Orthorhombic Li2PbSe3 from first principles

This crystal was built from Cu2GeSe3 (Imm2) by replacing Cu by Li, then replacing Ge by Pb.

We optimised the atoms and lattice with plane-wave HSE06 in our DFT code, keeping the symmetry. For comparison we relaxed it with r2SCAN (our DFT code), the machine-learned potential SevenNet-0 and LAK (VASP).

Computing times, on virtual CPUs of a shared AMD EPYC server
Method | k-points | One run
HSE06 (our DFT code) | 4×4×4 | 86 s on 1 CPU
r2SCAN (our DFT code) | 6×6×6 | 61 s on 1 CPU
LAK (VASP) | 6×6×6 | not given
B3LYP (our DFT code) | 4×4×4 | 96 s on 1 CPU
SevenNet-0 | n/a | under 1 s on 1 CPU
One run is the wall time to compute the 6-atom cell from scratch, at fixed geometry with those k-points, plus any analysis of its bands, orbitals and charges, which differs between methods. Semilocal runs correct the energies, forces and stresses of HSE06 (our DFT code) and B3LYP (our DFT code) for a coarse k-mesh, and a single run's time leaves them out.

Spin-orbit coupling is left out of the properties listed below, though the crystal holds Pb. The HSE06 k-mesh is coarse, which can put its gap about 0.05 eV off.

The crystal is orthorhombic (Imm2). Its primitive cell in POSCAR format:
Li2PbSe3
1.0
0 -4.2193 0
0 0 5.9519
-6.3349 2.1096 2.976
Li Pb Se
2 1 3
Direct
0.3288 0.668 0.6576
0.6712 0.3256 0.3424
0 0.0357 0
0.5 0.7494 0
0.1723 0.0922 0.3445
0.8277 0.4367 0.6555

Li has 4 Se at 2.52 to 2.64 Å; Pb has 4 Se at 2.57 to 2.71 Å.

At 0 K, HSE06 finds no imaginary vibration at the zone centre, though PBEsol in our DFT code finds almost no stiffness against one strain.

Property | Method and value
Band gap (eV) | HSE06 gives 1.32, r2SCAN gives 0.74, LAK gives 0.81
Formation energy (eV/atom) | HSE06 gives −0.778, r2SCAN gives −0.822, SevenNet-0 gives −0.657, LAK gives −0.806
Volume per atom (Å³) | HSE06 gives 26.51, r2SCAN gives 26.54, SevenNet-0 gives 26.30, LAK gives 27.39
Bulk modulus (GPa) | SevenNet-0 gives 29
Harmonic-mean electron mass (m_e) | r2SCAN gives 0.330, LAK gives 0.346
Shear modulus (GPa) | SevenNet-0 gives 6
Debye temperature from elasticity (K) | SevenNet-0 gives 127

In HSE06 the gap is indirect. Local-orbital LDA in the program SIESTA disagrees on the band gap, giving 0.18 eV. The hybrid B3LYP in our DFT code disagrees on the Debye temperature from elasticity, giving 178 K.